Relaxed structures from a DFT study of interstitial Mo in SrTiO3 (Pm-3m)

They can include metastable forms and reference structures, such as a clean host or a free molecule. Learned potentials proposed many of the starting structures, and made any amorphous part.

A periodic cell (MoO36Sr12Ti12, charge +4), relaxed in r2SCAN:
61
Lattice="3.9067 7.8133 3.9067 3.9067 3.9067 -7.8133 -3.9067 7.8133 -3.9067" pbc="T T T"
O 1.811 11.709 -9.855
Ti 1.976 9.62 -9.638
Ti 1.961 13.797 -9.649
Sr -0.022 11.732 -7.869
Sr -0.003 7.789 -7.771
Sr 3.867 7.759 -7.785
O 1.967 9.782 -7.833
O 1.908 13.678 -7.826
Sr 3.895 15.666 -7.801
Ti -2.018 9.889 -6.013
Ti 1.946 5.853 -5.877
O 3.917 5.892 -5.931
O 1.958 7.812 -5.93
O 3.913 9.658 -5.914
O 0.004 9.848 -5.875
Ti 1.941 9.826 -5.865
O 2.088 11.731 -5.901
O 5.672 11.722 -5.925
Ti 1.939 13.676 -5.871
Ti 5.78 13.671 -5.912
O 3.878 13.831 -5.919
O 1.792 15.608 -5.856
O -0.041 5.827 -5.782
O -1.864 7.812 -5.781
O 0.006 13.505 -5.812
O 3.876 17.473 -5.839
Sr 0.018 3.946 -3.956
Sr 7.115 11.712 -3.986
O 2.068 5.809 -3.908
Mo -1.924 7.806 -3.906
Sr 0.754 7.817 -3.877
Sr 3.978 7.848 -3.914
O -1.966 9.678 -3.925
O 5.786 9.691 -3.924
O 2.032 9.841 -3.919
Sr -0.013 11.665 -3.936
Sr 3.834 11.682 -3.921
O 1.994 13.658 -3.921
O 5.735 13.698 -3.935
Ti 1.908 13.542 -2.096
O -1.848 3.904 -2.002
O -0.024 5.973 -2.035
O -0.021 9.639 -1.982
Ti 5.854 9.712 -1.973
O -1.862 11.707 -2.007
O -0.014 13.779 -2.005
O 1.831 3.894 -1.935
Ti 2.001 5.841 -1.928
O 2.128 7.8 -1.912
Ti 2 9.767 -1.897
O 3.879 9.867 -1.915
O 1.839 11.724 -1.922
O 5.845 11.704 -1.932
O 1.919 5.832 -0.028
Sr 0.008 7.804 -0.029
Sr 3.875 7.81 -0.007
O 5.832 9.739 -0.006
O 1.925 9.779 -0.009
O 1.803 13.756 -0.011
Ti 1.883 5.853 1.868
O 3.893 9.659 1.959

A periodic cell (MoO36Sr12Ti12, charge +4, atomic moments summing to 1.8 μB), relaxed in r2SCAN:
61
Lattice="3.9067 7.8133 3.9067 3.9067 3.9067 -7.8133 -3.9067 7.8133 -3.9067" pbc="T T T"
O 1.527 11.695 -9.944
Ti 1.976 13.786 -9.697
Ti 1.943 9.614 -9.645
O 1.888 13.595 -7.853
Sr 0.011 7.774 -7.753
Sr 3.902 7.765 -7.773
O 1.985 9.886 -7.839
Sr -0.025 11.73 -7.84
Sr 3.884 15.652 -7.805
O 3.887 5.948 -5.965
O 1.954 7.83 -5.992
Ti 1.997 5.848 -5.889
O 3.909 9.685 -5.898
O -0.017 9.807 -5.872
Ti 1.992 9.836 -5.875
Ti -1.991 9.891 -5.949
O 5.725 11.719 -5.941
Ti 1.992 13.683 -5.874
O 3.867 13.816 -5.923
O 1.764 15.599 -5.932
O 1.97 3.889 -5.821
O 2.049 11.738 -5.835
O -0.012 13.492 -5.778
O 3.849 17.406 -5.807
O -0.075 5.894 -5.743
O -2.094 7.793 -5.678
Sr 7.257 11.715 -3.968
Sr 0.014 3.983 -3.939
O 2.092 5.836 -3.913
Mo -1.742 7.707 -3.853
Sr 0.823 7.851 -3.915
Sr 4.023 7.853 -3.95
O -1.915 9.712 -3.929
O 2.076 9.827 -3.912
O 5.798 9.754 -3.924
Sr 0.008 11.642 -3.931
Sr 3.874 11.684 -3.921
O 5.712 13.621 -3.924
O 2 13.754 -3.913
O 1.924 17.467 -3.877
O -0.148 6.174 -2.181
Ti 1.924 13.521 -2.081
O -0.057 13.72 -2.057
O 1.774 3.909 -1.989
O -0.051 9.546 -2.013
O -1.874 11.699 -1.965
O 1.814 11.703 -2.005
O -1.833 3.901 -1.889
Ti 2.07 5.863 -1.932
O 2.151 7.808 -1.905
Ti 5.866 9.717 -1.948
Ti 2.036 9.767 -1.888
O 3.884 9.887 -1.879
O 1.821 5.805 -0.053
Sr 0.03 7.816 -0.033
Sr 3.915 7.813 0.008
O 1.897 9.841 -0.005
O 1.765 13.604 -0.024
Ti 1.927 5.871 1.87
Ti 1.927 9.756 1.916
O 3.853 9.692 1.979

A periodic cell (MoO36Sr12Ti12, charge +2, atomic moments summing to 3.7 μB), relaxed in r2SCAN:
61
Lattice="3.9067 7.8133 3.9067 3.9067 3.9067 -7.8133 -3.9067 7.8133 -3.9067" pbc="T T T"
Ti 1.929 9.685 -9.693
O 2.029 11.708 -9.672
Ti 1.957 13.728 -9.71
Sr -0.016 11.74 -7.859
Sr 3.871 7.757 -7.813
O 1.815 9.744 -7.812
O -1.843 9.774 -7.819
O 1.99 13.694 -7.815
Sr 3.88 15.661 -7.8
O 3.891 9.81 -6.041
O 3.87 17.664 -5.984
O 3.903 5.739 -5.879
Ti 1.942 5.852 -5.866
O -0.028 5.968 -5.851
O 2.075 7.801 -5.883
Ti 5.8 9.73 -5.916
Ti -1.964 9.836 -5.942
Ti 1.959 9.795 -5.894
O 1.905 11.709 -5.87
Ti 1.937 13.667 -5.867
Ti 5.81 13.686 -5.906
O 1.968 15.629 -5.855
O 5.782 7.807 -5.82
O 3.865 13.646 -5.82
O 5.769 15.625 -5.818
O 0.007 9.669 -5.742
Sr 0.002 3.952 -3.917
O 1.985 5.84 -3.904
Mo -1.972 7.813 -3.902
Sr 0.67 7.848 -3.903
Sr 3.975 7.803 -3.886
O 2.133 9.764 -3.902
O 5.647 9.76 -3.914
O -2.03 9.862 -3.923
Sr -0.003 11.673 -3.931
Sr 3.806 11.719 -3.939
Sr 7.117 11.666 -3.925
O 1.884 13.649 -3.909
O 5.802 13.68 -3.92
Sr 3.889 15.592 -3.871
O 0.003 9.79 -2.062
O 2.017 3.897 -2.007
O 3.918 5.878 -1.998
O 1.995 11.718 -1.997
Ti 1.923 13.608 -2.02
O 1.844 15.628 -2.04
O 0.005 5.795 -1.889
Ti 1.971 5.832 -1.92
O 1.969 7.802 -1.867
Ti 5.821 9.726 -1.929
Ti 1.984 9.788 -1.909
O 5.711 11.722 -1.938
O -0.039 13.64 -1.853
O 3.89 9.717 -1.775
O 2.05 5.768 -0.008
Sr 0.002 7.827 -0.028
Sr 3.876 7.785 0.018
O 1.821 9.846 -0.002
O 1.998 13.577 0.011
O 1.907 7.815 1.858
O 3.873 9.822 1.877

A periodic cell (MoO36Sr12Ti12, atomic moments summing to 1.9 μB), relaxed in r2SCAN:
61
Lattice="3.9067 7.8133 3.9067 3.9067 3.9067 -7.8133 -3.9067 7.8133 -3.9067" pbc="T T T"
O 1.952 7.812 -9.695
O 1.982 11.726 -9.631
Sr 0.008 7.797 -7.803
Sr 3.881 7.785 -7.829
O -1.859 9.783 -7.814
O 1.861 9.752 -7.82
Sr -0.007 11.739 -7.832
O 1.942 13.711 -7.809
Sr 3.875 15.647 -7.818
O 3.906 9.775 -6.018
O 3.875 17.604 -5.962
O 3.903 5.776 -5.944
Ti 1.954 5.861 -5.864
O 2.052 7.809 -5.902
Ti 5.816 9.725 -5.898
Ti -1.943 9.776 -5.857
Ti 1.977 9.795 -5.931
O 1.987 11.718 -5.878
Ti 1.954 13.675 -5.864
O 3.886 13.722 -5.886
O 0.005 5.946 -5.783
O 5.835 7.823 -5.794
O 0.033 9.744 -5.765
O 0.022 13.626 -5.841
O 1.921 15.631 -5.85
Sr 0.028 3.937 -3.899
O 2.065 5.873 -3.909
Mo -1.956 7.814 -3.91
Sr 3.998 7.811 -3.89
Sr 0.675 7.852 -3.887
O 2.135 9.765 -3.909
O 5.681 9.771 -3.912
O -1.965 9.946 -3.908
Sr 0.034 11.702 -3.911
Sr 3.817 11.725 -3.931
Sr 7.143 11.683 -3.934
O 1.965 13.638 -3.919
O 5.75 13.661 -3.911
O 1.925 15.623 -2.097
O 1.957 3.909 -2.033
Ti -1.963 5.853 -1.965
O 0.024 5.873 -1.951
O 0.03 9.758 -2.018
O 1.981 11.712 -2.028
Ti 1.948 13.659 -1.968
Ti 1.986 5.816 -1.921
O 2.031 7.806 -1.868
Ti 5.838 9.741 -1.89
Ti -1.947 9.783 -1.947
Ti 1.999 9.81 -1.923
O 5.763 11.726 -1.92
O -0.028 13.683 -1.896
O 3.909 9.76 -1.802
O 2.011 5.771 -0.009
Sr 0.021 7.832 -0.027
Sr 3.888 7.796 0.019
O 1.897 9.857 0.001
O 1.966 13.496 -0.007
O 1.877 7.822 1.861
Ti 1.922 9.813 1.914
O 3.884 9.755 1.943

A periodic cell (MoO36Sr12Ti12, charge +6), relaxed in r2SCAN:
61
Lattice="3.9067 7.8133 3.9067 3.9067 3.9067 -7.8133 -3.9067 7.8133 -3.9067" pbc="T T T"
Ti 1.966 9.704 -9.689
O -0.043 9.759 -9.654
Ti 2.142 13.823 -9.508
O 2.097 9.84 -7.89
Sr 0.015 11.748 -7.944
Sr 3.823 7.739 -7.823
Sr 3.897 11.67 -7.797
O 1.67 13.721 -7.785
Sr 3.893 15.759 -7.73
O 4.296 5.422 -6.51
O 0.065 9.839 -6.195
Ti -1.779 9.894 -6.069
O 3.848 13.782 -6.057
Ti 5.714 9.699 -5.982
Ti 1.774 5.801 -5.872
O 2.031 7.787 -5.898
O 5.681 11.719 -5.929
Ti 5.614 13.65 -5.883
O 3.86 9.75 -5.821
Ti 1.957 9.764 -5.828
O 1.997 11.758 -5.83
Ti 1.829 13.643 -5.806
O 1.881 15.604 -5.758
O -0.022 13.629 -5.675
O -0.014 5.855 -5.634
O -1.646 7.882 -5.637
O 2.208 5.854 -3.945
O -2.339 6.403 -3.873
Sr 0.484 7.703 -3.892
Mo -2.34 8.349 -3.868
O 5.748 9.531 -3.905
O -1.151 9.652 -3.873
O 1.829 9.823 -3.895
Sr 6.906 11.482 -3.946
Sr 3.698 11.658 -3.871
Sr 0.053 11.796 -3.874
O 5.65 13.652 -3.925
Sr 3.898 15.614 -3.911
Sr 3.858 7.874 -3.849
O 2.049 13.711 -3.821
O 0.018 5.829 -2.199
O -1.65 7.898 -2.098
O -1.89 3.923 -2.019
Ti 1.925 5.827 -1.968
O 3.855 9.815 -2.032
O -0.063 13.742 -2.022
Ti 1.847 13.651 -1.968
O 1.895 3.873 -1.906
O 1.963 7.832 -1.896
Ti 5.784 9.639 -1.94
O 5.789 11.709 -1.89
Ti 1.99 9.746 -1.819
O 1.927 11.824 -1.768
O 0.059 9.89 -1.554
O 0.419 1.541 -1.245
O 1.788 5.835 -0.034
Sr 3.82 7.758 0.028
O 5.591 9.71 0.027
Sr 3.913 11.705 -0.029
O 2.236 9.753 0.098
O 1.863 3.862 1.81

A periodic cell (MoO36Sr12Ti12, charge +1, atomic moments summing to 2.8 μB), relaxed in r2SCAN:
61
Lattice="3.9067 7.8133 3.9067 3.9067 3.9067 -7.8133 -3.9067 7.8133 -3.9067" pbc="T T T"
Ti 1.95 13.683 -9.751
Ti 1.93 9.731 -9.748
O 2.031 11.707 -9.636
Sr 3.861 7.772 -7.823
O 1.803 9.726 -7.81
O -1.832 9.796 -7.823
Sr -0.017 11.735 -7.842
O 1.976 13.702 -7.809
Sr 3.864 15.649 -7.808
O 3.888 9.817 -6.053
O 3.867 17.677 -6
O 3.898 5.719 -5.9
Ti 1.939 5.854 -5.865
O 2.09 7.796 -5.879
Ti 5.795 9.715 -5.903
Ti -1.962 9.792 -5.887
Ti 1.962 9.79 -5.923
O 1.894 11.703 -5.876
Ti 1.938 13.667 -5.865
Ti 5.807 13.706 -5.907
O -0.023 5.989 -5.828
O 5.778 7.811 -5.806
O 3.866 13.638 -5.834
O 1.981 15.633 -5.85
O 5.769 15.619 -5.805
O 0.009 9.657 -5.726
Sr 0.014 3.937 -3.905
O 2.001 5.847 -3.908
Mo -1.972 7.808 -3.909
Sr 3.988 7.794 -3.883
Sr 0.675 7.852 -3.895
O 2.147 9.754 -3.904
O 5.635 9.768 -3.915
O -2.023 9.902 -3.92
Sr 0.011 11.686 -3.92
Sr 3.794 11.727 -3.939
Sr 7.109 11.668 -3.926
O 1.899 13.634 -3.918
O 5.783 13.675 -3.913
Sr 3.892 15.599 -3.886
O 0.006 9.785 -2.065
O 1.844 15.629 -2.089
O 2.014 3.904 -2.018
O 3.917 5.885 -1.986
O 2.002 11.711 -2.015
Ti 1.926 13.652 -1.98
O 0.003 5.804 -1.907
Ti 1.975 5.816 -1.916
O 1.968 7.801 -1.862
Ti 5.82 9.732 -1.897
Ti 1.988 9.807 -1.92
O 5.694 11.726 -1.942
O 3.894 9.706 -1.765
O -0.039 13.644 -1.85
O 2.044 5.764 -0.007
Sr 0.012 7.837 -0.026
Sr 3.863 7.777 0.018
O 1.83 9.85 -0.001
O 1.991 13.529 0.005
O 1.907 7.816 1.855
O 3.874 9.812 1.897

A periodic cell (MoO36Sr12Ti12, charge +3, atomic moments summing to 0.9 μB), relaxed in r2SCAN:
61
Lattice="3.9067 7.8133 3.9067 3.9067 3.9067 -7.8133 -3.9067 7.8133 -3.9067" pbc="T T T"
O 1.81 11.707 -9.86
Ti 1.986 9.626 -9.682
Ti 1.97 13.797 -9.692
Sr -0.012 11.735 -7.88
Sr -0.011 7.789 -7.772
Sr 3.876 7.751 -7.796
O 1.972 9.804 -7.845
O 1.904 13.664 -7.838
Sr 3.891 15.678 -7.807
Ti -2.007 9.897 -5.972
Ti 1.943 5.856 -5.874
O 3.909 5.905 -5.94
O 1.936 7.818 -5.937
O 3.91 9.646 -5.924
Ti 1.941 9.816 -5.884
O 0.011 9.871 -5.907
O 2.098 11.731 -5.887
O 5.659 11.72 -5.933
Ti 1.941 13.671 -5.874
Ti 5.79 13.673 -5.909
O 3.873 13.839 -5.924
O 1.782 15.605 -5.86
O 1.947 3.889 -5.811
O -1.844 7.814 -5.796
O 0.008 13.496 -5.823
O 3.872 17.462 -5.837
Sr 0.008 3.959 -3.951
Sr 7.078 11.705 -3.969
O 2.065 5.831 -3.91
Mo -1.969 7.806 -3.921
Sr 0.716 7.818 -3.873
Sr 3.968 7.838 -3.922
O 5.763 9.697 -3.917
O -1.916 9.795 -3.933
O 2.028 9.826 -3.922
Sr -0.008 11.658 -3.94
Sr 3.822 11.686 -3.919
O 1.976 13.67 -3.912
O 5.722 13.69 -3.931
Ti 1.914 13.537 -2.057
O -1.846 3.897 -1.955
O 1.822 3.906 -1.979
O 0.003 5.968 -2.001
O -0.006 9.638 -1.959
Ti 5.852 9.71 -1.955
O -1.855 11.716 -1.976
O 1.827 11.711 -1.96
O -0.023 13.788 -1.977
Ti 2 5.848 -1.931
O 2.13 7.802 -1.907
Ti 1.997 9.761 -1.904
O 3.878 9.876 -1.913
O 3.875 13.616 -1.904
O 1.943 5.816 -0.023
Sr -0.005 7.808 -0.034
Sr 3.888 7.809 0.009
O 5.82 9.718 0.005
O 1.935 9.8 -0.005
O 1.89 13.632 -0.002
Ti 1.888 5.852 1.877
O 3.88 9.652 1.971

A periodic cell (MoO36Sr12Ti12, charge +3, atomic moments summing to 2.7 μB), relaxed in r2SCAN:
61
Lattice="3.9067 7.8133 3.9067 3.9067 3.9067 -7.8133 -3.9067 7.8133 -3.9067" pbc="T T T"
O 1.831 11.71 -9.767
Ti 1.976 9.65 -9.664
Ti 1.963 13.773 -9.672
Sr -0.006 11.733 -7.877
Sr 3.888 7.752 -7.801
O 1.971 9.763 -7.833
O 1.905 13.689 -7.826
Sr 3.901 15.675 -7.808
Ti -1.998 9.873 -5.99
Ti 1.941 5.857 -5.872
O 3.906 5.904 -5.943
O -1.86 7.812 -5.887
O 1.928 7.815 -5.917
O 3.91 9.645 -5.916
Ti 1.943 9.815 -5.875
O 0.011 9.865 -5.9
O 2.096 11.727 -5.896
O 5.672 11.719 -5.91
Ti 1.942 13.67 -5.875
Ti 5.796 13.679 -5.909
O 3.877 13.833 -5.918
O 1.785 15.609 -5.852
O 1.955 3.894 -5.835
O 0.005 13.502 -5.83
O 3.872 17.469 -5.845
Sr 7.148 11.705 -3.972
Sr -0.005 3.959 -3.947
O 2.053 5.836 -3.911
Mo -1.978 7.807 -3.921
Sr 0.661 7.816 -3.871
Sr 3.964 7.84 -3.918
O 5.776 9.716 -3.917
O -1.909 9.777 -3.926
O 2.015 9.809 -3.923
Sr -0.018 11.66 -3.94
Sr 3.821 11.684 -3.922
O 1.974 13.647 -3.923
O 5.737 13.682 -3.929
Sr 3.89 15.602 -3.868
Ti 1.919 13.561 -2.076
O -1.848 3.903 -1.964
O 1.823 3.899 -1.969
O -0.001 5.971 -2.016
O -0.004 9.64 -1.964
Ti 5.848 9.71 -1.964
O -1.857 11.709 -1.977
O 1.828 11.718 -1.958
O -0.025 13.786 -1.972
Ti 1.995 5.843 -1.932
O 2.118 7.802 -1.927
Ti 1.993 9.766 -1.906
O 3.879 9.878 -1.924
O 3.877 13.617 -1.899
O 1.94 5.831 -0.022
Sr -0.009 7.805 -0.038
Sr 3.893 7.811 0.013
O 1.94 9.784 -0.006
O 5.817 9.759 -0.007
O 1.881 13.65 -0.009
Ti 1.892 5.846 1.878
O 3.883 9.648 1.988

A periodic cell (MoO36Sr12Ti12, charge +5, atomic moments summing to 0.9 μB), relaxed in r2SCAN:
61
Lattice="3.9067 7.8133 3.9067 3.9067 3.9067 -7.8133 -3.9067 7.8133 -3.9067" pbc="T T T"
O 1.288 11.706 -9.827
Ti 1.824 9.583 -9.652
Ti 1.821 13.823 -9.65
O 2.051 9.87 -7.858
Sr 3.87 7.751 -7.772
Sr -0.038 11.713 -7.77
O 2.022 13.688 -7.821
Sr 3.872 15.661 -7.791
Sr -0.015 7.759 -7.691
O 1.941 7.845 -6.084
Ti 1.966 5.776 -5.961
O 2.085 3.865 -5.859
O 3.921 9.635 -5.85
Ti -1.948 9.837 -5.911
Ti 2.045 9.852 -5.916
O 5.654 11.72 -5.927
O 2.116 11.755 -5.877
O 1.717 15.605 -5.876
O 3.859 6.082 -5.787
O -0.004 9.894 -5.811
O 0.021 13.457 -5.767
Ti 2.064 13.702 -5.827
O 3.898 13.899 -5.816
O 3.848 17.266 -5.742
O -1.703 7.796 -5.48
Sr 7.375 11.676 -4.079
Sr 0.953 7.817 -4.044
Sr 3.912 11.71 -3.951
Sr 0.074 3.957 -3.898
O 2.046 5.74 -3.864
Sr 4.064 7.89 -3.92
O -2.299 9.582 -3.904
O 5.84 9.727 -3.897
O 2.08 9.878 -3.888
Sr 0.052 11.651 -3.91
O 5.82 13.611 -3.935
O 1.995 13.734 -3.851
O 1.955 17.493 -3.847
Mo -1.577 7.797 -3.539
O -0.402 6.461 -2.459
O -0.38 9.163 -2.413
O -0.055 13.847 -2.103
O -1.721 3.907 -1.985
Ti 2.156 5.838 -1.964
O 2.187 7.815 -1.965
Ti 5.898 9.716 -1.963
O -1.765 11.709 -2.022
Ti 1.925 13.572 -1.995
O 1.749 3.888 -1.886
Ti 2.124 9.777 -1.94
O 1.721 11.72 -1.892
O 3.888 13.547 -1.861
O 3.9 9.96 -1.838
O 1.744 5.87 -0.081
Sr 0.004 7.826 -0.124
O 1.728 9.766 -0.068
Sr 3.933 7.804 -0.04
O 1.563 13.823 0.017
Ti 1.933 5.885 1.809
O 3.841 9.577 1.823
Ti 1.963 9.731 1.844

A periodic cell (MoO36Sr12Ti12, charge +3, atomic moments summing to 2.8 μB), relaxed in r2SCAN:
61
Lattice="3.9067 7.8133 3.9067 3.9067 3.9067 -7.8133 -3.9067 7.8133 -3.9067" pbc="T T T"
O 0.046 9.85 -9.801
Sr 0.854 7.908 -7.889
O 2.109 5.817 -7.799
O 2.064 9.894 -7.823
Sr 0.02 11.623 -7.799
Sr 3.882 11.691 -7.826
O 2.058 13.658 -7.814
Sr 3.891 15.583 -7.696
Ti 2.126 5.85 -5.865
O 2.162 7.801 -5.857
Ti 5.83 9.733 -5.861
O 1.847 11.716 -5.854
Ti 1.918 13.594 -5.937
O 5.674 7.795 -5.82
O 0.031 9.646 -5.835
Ti -1.993 9.819 -5.774
Ti 1.992 9.806 -5.809
O 3.919 9.904 -5.831
O 3.912 5.658 -5.717
O 3.901 13.599 -5.748
O 2.053 15.572 -5.684
O 1.694 5.875 -3.995
Sr 0 7.826 -4.008
O 1.562 13.566 -3.959
O -1.773 5.83 -3.918
Sr 3.91 7.848 -3.911
O 2.008 9.784 -3.896
O -2.024 9.877 -3.888
Sr -0.054 11.705 -3.942
Sr 7.776 11.712 -3.902
Sr 3.922 11.785 -3.913
O 2.046 17.383 -3.863
O 5.804 9.708 -3.837
Mo 2.257 15.38 -3.643
O 3.569 14.135 -2.503
O 3.852 5.953 -2.179
Ti 1.921 5.853 -2.085
O 0.008 2.04 -2.041
O 2.042 3.899 -2.038
Ti -1.883 5.957 -2.001
O -1.803 7.843 -2.048
O 1.808 7.81 -1.99
Ti 1.949 9.753 -1.99
Ti 5.836 9.804 -1.99
O 0.002 9.946 -2.021
O 0.026 5.767 -1.9
O 3.9 9.607 -1.858
Ti -1.876 9.799 -1.946
O 2.161 11.695 -1.92
O 5.678 11.704 -1.905
O -0.043 13.478 -1.785
Ti 1.838 13.509 -1.827
O 1.696 15.66 -1.761
Sr 3.442 7.778 -0.097
Sr 0.136 3.97 -0.029
O 1.99 5.802 0.006
O 1.839 9.699 -0.006
Sr 3.896 11.644 0.052
O 1.994 11.705 1.832
Ti 1.964 9.738 1.914
O 2.05 7.78 1.979

A periodic cell (MoO36Sr12Ti12, charge +3, atomic moments summing to 0.9 μB), relaxed in r2SCAN:
61
Lattice="3.9067 7.8133 3.9067 3.9067 3.9067 -7.8133 -3.9067 7.8133 -3.9067" pbc="T T T"
O 0.049 9.81 -9.789
Sr 0.889 7.957 -7.937
O 2.13 5.834 -7.804
O 2.072 9.919 -7.806
Sr 0.025 11.617 -7.819
O 2.085 13.701 -7.811
Sr 3.91 15.59 -7.716
Ti 1.903 13.593 -5.971
Ti 2.104 5.866 -5.872
O 2.165 7.818 -5.876
Ti 5.818 9.731 -5.884
O 5.673 7.798 -5.841
O 0.028 9.623 -5.837
Ti -2.017 9.829 -5.82
Ti 1.992 9.805 -5.821
O 3.919 9.908 -5.827
O 1.857 11.73 -5.829
O 3.899 5.685 -5.702
O 3.89 13.662 -5.667
O 1.978 15.533 -5.572
O 1.676 5.892 -4.003
Sr 0.013 7.851 -3.979
Sr -0.067 11.683 -3.958
O 1.513 13.571 -3.955
O -1.764 5.866 -3.913
Sr 3.895 7.852 -3.923
O 2.016 9.774 -3.895
O -2.039 9.863 -3.904
Sr 3.93 11.747 -3.911
Sr 7.756 11.708 -3.876
O 5.794 9.66 -3.813
O 2.064 17.271 -3.832
Mo 2.374 15.243 -3.546
O 3.651 14.11 -2.485
O 3.85 5.919 -2.215
O 2.029 3.89 -2.062
Ti 1.929 5.881 -2.088
Ti -1.863 5.964 -2.053
O 1.833 7.805 -1.994
O -1.833 7.858 -2.025
Ti -1.889 9.797 -1.978
Ti 1.954 9.797 -1.99
Ti 5.843 9.77 -1.973
O -0.007 9.924 -2.045
O 0.03 5.79 -1.887
O 2.138 11.691 -1.921
O 5.715 11.686 -1.885
Ti 1.778 13.559 -1.864
O 3.903 9.637 -1.831
O -0.082 13.488 -1.754
O 1.676 15.648 -1.774
Sr 3.479 7.82 -0.104
Sr 0.147 3.972 -0.046
O 2.014 5.809 -0.003
Sr -0.009 7.779 -0.033
O 1.8 9.695 0.003
Sr 3.88 11.682 0.031
O 3.906 9.841 1.831
O 2.023 11.715 1.823
Ti 1.957 9.729 1.909
O 2.036 7.786 1.996

A periodic cell (MoO36Sr12Ti12, charge +4, atomic moments summing to 1.9 μB), relaxed in r2SCAN:
61
Lattice="3.9067 7.8133 3.9067 3.9067 3.9067 -7.8133 -3.9067 7.8133 -3.9067" pbc="T T T"
O 0.045 9.828 -9.793
Sr 0.936 7.933 -7.891
O 2.131 5.823 -7.788
O 2.083 9.928 -7.811
Sr 0.028 11.609 -7.811
O 2.087 13.667 -7.805
Sr 3.884 15.573 -7.67
Ti 1.887 13.571 -5.971
Ti 2.156 5.85 -5.857
O 5.672 7.779 -5.859
O 0.023 9.587 -5.867
Ti 5.822 9.733 -5.872
O 2.182 7.805 -5.848
Ti -2.004 9.839 -5.801
Ti 2 9.796 -5.798
O 3.923 9.9 -5.822
O 1.85 11.723 -5.791
O 3.932 5.658 -5.702
O 3.873 13.686 -5.642
O 1.977 15.554 -5.617
O 1.691 5.883 -3.996
Sr 0.024 7.846 -3.98
O -1.762 5.907 -3.942
Sr 3.912 7.849 -3.914
O -2.013 9.796 -3.921
O 1.999 9.773 -3.892
Sr -0.061 11.695 -3.933
Sr 7.779 11.709 -3.895
Sr 3.943 11.763 -3.913
O 1.45 13.65 -3.938
O 2.044 17.288 -3.857
O 5.793 9.677 -3.823
Mo 2.358 15.308 -3.651
O 3.566 14.17 -2.539
O 3.852 5.918 -2.212
O -0.005 2.069 -2.051
O 2.041 3.878 -2.055
Ti 1.93 5.874 -2.09
Ti -1.87 5.971 -2.005
O -1.807 7.846 -2.027
O 1.832 7.81 -1.988
Ti -1.866 9.798 -1.959
Ti 1.958 9.758 -1.981
Ti 5.84 9.802 -1.987
O 0.005 9.935 -2.031
O 0.036 5.775 -1.901
O 2.152 11.715 -1.941
O 5.708 11.697 -1.891
O 1.538 15.629 -1.945
O 3.892 9.645 -1.841
Ti 1.781 13.504 -1.819
O -0.065 13.436 -1.731
Sr 3.482 7.813 -0.078
Sr 0.161 3.964 -0.039
O 2.007 5.807 0.006
Sr -0.005 7.777 -0.02
O 1.807 9.707 0.008
Sr 3.888 11.678 0.039
O 2.007 11.731 1.806
Ti 1.969 9.743 1.92
O 2.034 7.786 1.988

A periodic cell (MoO36Sr12Ti12, charge +4), relaxed in r2SCAN:
61
Lattice="3.9067 7.8133 3.9067 3.9067 3.9067 -7.8133 -3.9067 7.8133 -3.9067" pbc="T T T"
O 0.029 9.856 -9.812
O 2.143 5.801 -7.776
Sr 0.921 7.869 -7.846
O 2.055 9.913 -7.807
Sr 0.029 11.593 -7.8
O 2.097 13.666 -7.804
Sr 3.898 15.58 -7.683
Ti 1.899 13.55 -5.973
O 5.683 7.775 -5.851
Ti 5.828 9.722 -5.868
Ti 2.174 5.836 -5.847
O 2.187 7.793 -5.819
O 0.025 9.619 -5.831
Ti 1.996 9.781 -5.79
Ti -2.001 9.861 -5.766
O 3.92 9.893 -5.84
O 1.854 11.723 -5.792
O 3.942 5.643 -5.682
O 3.883 13.652 -5.689
O 2.014 15.575 -5.639
O 1.682 5.86 -3.991
Sr 0.023 7.833 -3.983
O -1.764 5.905 -3.935
Sr 3.92 7.849 -3.907
O -2.026 9.79 -3.912
O 2.017 9.78 -3.888
Sr -0.045 11.712 -3.919
Sr 7.791 11.706 -3.913
Sr 3.943 11.78 -3.926
O 1.495 13.672 -3.948
O 2.061 17.341 -3.865
O 5.789 9.695 -3.842
Mo 2.242 15.412 -3.718
O 3.497 14.2 -2.556
O 3.86 5.925 -2.211
Ti 1.925 5.87 -2.091
O -0.002 2.081 -2.045
O 2.05 3.882 -2.042
Ti -1.883 5.948 -1.98
O -1.795 7.841 -2.019
O 1.822 7.802 -2.001
Ti 1.972 9.748 -1.983
Ti 5.845 9.83 -2.009
O 0.012 9.935 -2.037
O 1.556 15.645 -1.969
O 0.029 5.761 -1.895
Ti -1.851 9.782 -1.946
O 2.168 11.708 -1.939
O 5.686 11.704 -1.9
O 3.901 9.624 -1.837
O -0.045 13.462 -1.769
Ti 1.834 13.495 -1.809
Sr 3.424 7.781 -0.061
Sr 0.147 3.971 -0.025
O 1.995 5.791 0.001
Sr -0.008 7.762 -0.018
O 1.813 9.709 0.001
Sr 3.888 11.663 0.055
O 1.981 11.734 1.81
Ti 1.962 9.742 1.912
O 2.025 7.786 1.985
